Relaxed structures: MgLa3O

In MgLa3O, every Mg atom was replaced by Ni, Zn or Cd. Each began in the structure of MgLa3O, and the atoms and the lattice relaxed within its symmetry.

MgLa3O (Pm-3m), relaxed in SG4 (VASP):
{"group": "Pm-3m", "cell": {"a": 5.045}, "sites": [["La", "3c", 0, 0.5, 0.5], ["Mg", "1a", 0, 0, 0], ["O", "1b", 0.5, 0.5, 0.5]]}

MgLa3O (Pm-3m), relaxed in WC (Quantum ESPRESSO):
{"group": "Pm-3m", "cell": {"a": 5.056}, "sites": [["La", "3c", 0, 0.5, 0.5], ["Mg", "1a", 0, 0, 0], ["O", "1b", 0.5, 0.5, 0.5]]}

MgLa3O (Pm-3m), relaxed in SCAN (VASP):
{"group": "Pm-3m", "cell": {"a": 5.1}, "sites": [["La", "3c", 0, 0.5, 0.5], ["Mg", "1a", 0, 0, 0], ["O", "1b", 0.5, 0.5, 0.5]]}

MgLa3O (Pm-3m), relaxed in HSE12s (our DFT code):
{"group": "Pm-3m", "cell": {"a": 5.131}, "sites": [["La", "3c", 0, 0.5, 0.5], ["Mg", "1a", 0, 0, 0], ["O", "1b", 0.5, 0.5, 0.5]]}

NiLa3O (Pm-3m), unstable to distortion according to a learned potential, relaxed in SG4 (VASP):
{"group": "Pm-3m", "cell": {"a": 4.88}, "sites": [["La", "3c", 0, 0.5, 0.5], ["Ni", "1a", 0, 0, 0], ["O", "1b", 0.5, 0.5, 0.5]]}

NiLa3O (Pm-3m), unstable to distortion according to a learned potential, relaxed in SCAN (VASP):
{"group": "Pm-3m", "cell": {"a": 4.938}, "sites": [["La", "3c", 0, 0.5, 0.5], ["Ni", "1a", 0, 0, 0], ["O", "1b", 0.5, 0.5, 0.5]]}

NiLa3O (Pm-3m), unstable to distortion according to a learned potential, relaxed in HSE06 (our DFT code):
{"group": "Pm-3m", "cell": {"a": 4.952}, "sites": [["La", "3c", 0, 0.5, 0.5], ["Ni", "1a", 0, 0, 0], ["O", "1b", 0.5, 0.5, 0.5]]}

NiLa3O (Pm-3m), unstable to distortion according to a learned potential, relaxed in HSE12s (our DFT code):
{"group": "Pm-3m", "cell": {"a": 4.96}, "sites": [["La", "3c", 0, 0.5, 0.5], ["Ni", "1a", 0, 0, 0], ["O", "1b", 0.5, 0.5, 0.5]]}

NiLa3O (Pm-3m), unstable to distortion according to a learned potential, relaxed in vdW-DF2 (SIESTA):
{"group": "Pm-3m", "cell": {"a": 5.095}, "sites": [["La", "3c", 0, 0.5, 0.5], ["Ni", "1a", 0, 0, 0], ["O", "1b", 0.5, 0.5, 0.5]]}

ZnLa3O (Pm-3m), unstable to distortion according to a learned potential, relaxed in SG4 (VASP):
{"group": "Pm-3m", "cell": {"a": 4.946}, "sites": [["La", "3c", 0, 0.5, 0.5], ["O", "1b", 0.5, 0.5, 0.5], ["Zn", "1a", 0, 0, 0]]}

ZnLa3O (Pm-3m), unstable to distortion according to a learned potential, relaxed in SCAN (VASP):
{"group": "Pm-3m", "cell": {"a": 5.003}, "sites": [["La", "3c", 0, 0.5, 0.5], ["O", "1b", 0.5, 0.5, 0.5], ["Zn", "1a", 0, 0, 0]]}

ZnLa3O (Pm-3m), unstable to distortion according to a learned potential, relaxed in HSE06 (our DFT code):
{"group": "Pm-3m", "cell": {"a": 5.033}, "sites": [["La", "3c", 0, 0.5, 0.5], ["O", "1b", 0.5, 0.5, 0.5], ["Zn", "1a", 0, 0, 0]]}

ZnLa3O (Pm-3m), unstable to distortion according to a learned potential, relaxed in HSE12s (our DFT code):
{"group": "Pm-3m", "cell": {"a": 5.042}, "sites": [["La", "3c", 0, 0.5, 0.5], ["O", "1b", 0.5, 0.5, 0.5], ["Zn", "1a", 0, 0, 0]]}

ZnLa3O (Pm-3m), unstable to distortion according to a learned potential, relaxed in vdW-DF2 (SIESTA):
{"group": "Pm-3m", "cell": {"a": 5.149}, "sites": [["La", "3c", 0, 0.5, 0.5], ["O", "1b", 0.5, 0.5, 0.5], ["Zn", "1a", 0, 0, 0]]}

CdLa3O (Pm-3m), relaxed in SG4 (VASP):
{"group": "Pm-3m", "cell": {"a": 5.007}, "sites": [["Cd", "1a", 0, 0, 0], ["La", "3c", 0, 0.5, 0.5], ["O", "1b", 0.5, 0.5, 0.5]]}

CdLa3O (Pm-3m), relaxed in WC (Quantum ESPRESSO):
{"group": "Pm-3m", "cell": {"a": 5.018}, "sites": [["Cd", "1a", 0, 0, 0], ["La", "3c", 0, 0.5, 0.5], ["O", "1b", 0.5, 0.5, 0.5]]}

CdLa3O (Pm-3m), relaxed in SCAN (VASP):
{"group": "Pm-3m", "cell": {"a": 5.064}, "sites": [["Cd", "1a", 0, 0, 0], ["La", "3c", 0, 0.5, 0.5], ["O", "1b", 0.5, 0.5, 0.5]]}

CdLa3O (Pm-3m), relaxed in HSE06 (our DFT code):
{"group": "Pm-3m", "cell": {"a": 5.09}, "sites": [["Cd", "1a", 0, 0, 0], ["La", "3c", 0, 0.5, 0.5], ["O", "1b", 0.5, 0.5, 0.5]]}

CdLa3O (Pm-3m), relaxed in HSE12s (our DFT code):
{"group": "Pm-3m", "cell": {"a": 5.098}, "sites": [["Cd", "1a", 0, 0, 0], ["La", "3c", 0, 0.5, 0.5], ["O", "1b", 0.5, 0.5, 0.5]]}

CdLa3O (Pm-3m), relaxed in vdW-DF2 (SIESTA):
{"group": "Pm-3m", "cell": {"a": 5.217}, "sites": [["Cd", "1a", 0, 0, 0], ["La", "3c", 0, 0.5, 0.5], ["O", "1b", 0.5, 0.5, 0.5]]}

ZnLa3O (Pm-3m), held on the lattice of MgLa3O, relaxed in r2SCAN (our DFT code):
{"group": "Pm-3m", "cell": {"a": 5.124}, "sites": [["La", "3c", 0, 0.5, 0.5], ["O", "1b", 0.5, 0.5, 0.5], ["Zn", "1a", 0, 0, 0]]}

ZnLa3O (Pm-3m), held on the lattice of MgLa3O, relaxed in PBEsol (VASP):
{"group": "Pm-3m", "cell": {"a": 5.044}, "sites": [["La", "3c", 0, 0.5, 0.5], ["O", "1b", 0.5, 0.5, 0.5], ["Zn", "1a", 0, 0, 0]]}

ZnLa3O (Pm-3m), held on the lattice of MgLa3O, relaxed in SG4 (VASP):
{"group": "Pm-3m", "cell": {"a": 5.045}, "sites": [["La", "3c", 0, 0.5, 0.5], ["O", "1b", 0.5, 0.5, 0.5], ["Zn", "1a", 0, 0, 0]]}

ZnLa3O (Pm-3m), held on the lattice of MgLa3O, relaxed in SCAN (VASP):
{"group": "Pm-3m", "cell": {"a": 5.1}, "sites": [["La", "3c", 0, 0.5, 0.5], ["O", "1b", 0.5, 0.5, 0.5], ["Zn", "1a", 0, 0, 0]]}

ZnLa3O (Pm-3m), held on the lattice of MgLa3O, relaxed in HSE06 (our DFT code):
{"group": "Pm-3m", "cell": {"a": 5.127}, "sites": [["La", "3c", 0, 0.5, 0.5], ["O", "1b", 0.5, 0.5, 0.5], ["Zn", "1a", 0, 0, 0]]}

ZnLa3O (Pm-3m), held on the lattice of MgLa3O, relaxed in HSE12s (our DFT code):
{"group": "Pm-3m", "cell": {"a": 5.131}, "sites": [["La", "3c", 0, 0.5, 0.5], ["O", "1b", 0.5, 0.5, 0.5], ["Zn", "1a", 0, 0, 0]]}

ZnLa3O (Pm-3m), held on the lattice of MgLa3O, relaxed in vdW-DF2 (SIESTA):
{"group": "Pm-3m", "cell": {"a": 5.24}, "sites": [["La", "3c", 0, 0.5, 0.5], ["O", "1b", 0.5, 0.5, 0.5], ["Zn", "1a", 0, 0, 0]]}
